Crystal record: Ca3LaY3O9 (R3)

Ca3LaY3O9 was built from Ba3Y4O9 (R3) by replacing 25% of the Y by La in an ordered pattern, then replacing Ba by Ca.

Method
r2SCAN: meta-GGA DFT (our DFT code), gave the structure
HSE06: hybrid DFT (our DFT code), at the r2SCAN geometry
PBEsol: plane-wave DFT (our DFT code), relaxed for itself

Computing times, on virtual CPUs of a shared AMD EPYC server
Method | k-points | One run
r2SCAN (our DFT code) | 4×4×4 | 52 s on 1 CPU
PBEsol (our DFT code) | 4×4×4 | 31 s on 1 CPU
r2SCAN+D3(BJ)-ATM (our DFT code) | 4×4×4 | 32 s on 1 CPU
MVS (VASP) | 4×4×4 | not given
HSE06 (our DFT code) | 3×3×3 | 42 s on 2 CPUs
HISS+SOC (our DFT code) | 3×3×3 | 3.2 min on 4 CPUs
One run is the wall time to compute the 16-atom cell from scratch, at fixed geometry with those k-points, plus any analysis of its bands, orbitals and charges, which differs between methods.

An atom moved by 1.2 Å as the cell relaxed, so its bonds may not be those that it was built with.

Properties
Band gap (eV): r2SCAN gives 4.52, HSE06 gives 5.50, PBEsol gives 3.97
Formation energy (eV/atom): r2SCAN gives −3.474, PBEsol gives −3.271
Volume per atom (Å³): r2SCAN gives 15.60, PBEsol gives 15.32
Mean static permittivity: r2SCAN gives 16.9, PBEsol gives 18.2
Bulk modulus (GPa): PBEsol gives 112
Harmonic-mean electron mass (m_e): r2SCAN gives 0.538, PBEsol gives 0.497

In r2SCAN the gap is direct; the valence edge is mainly O p.

Stability
At 0 K, r2SCAN finds no imaginary vibration at the zone centre.

Structure
data_Ca3LaY3O9
_symmetry_space_group_name_H-M 'R3'
_symmetry_Int_Tables_number 146
_cell_length_a 5.835
_cell_length_b 5.835
_cell_length_c 25.4
_cell_angle_alpha 90
_cell_angle_beta 90
_cell_angle_gamma 120
loop_
_atom_site_label
_atom_site_fract_x
_atom_site_fract_y
_atom_site_fract_z
O1 0.3099 0.3383 0.0434
O2 0.3723 0.0351 0.2588
O3 0.3922 0.0207 0.1409
La1 0 0 0.2974
Y1 0 0 0.4288
Y2 0 0 0.7395
Y3 0 0 0.8668
Ca1 0 0 0.9906
Ca2 0 0 0.1144
Ca3 0 0 0.5563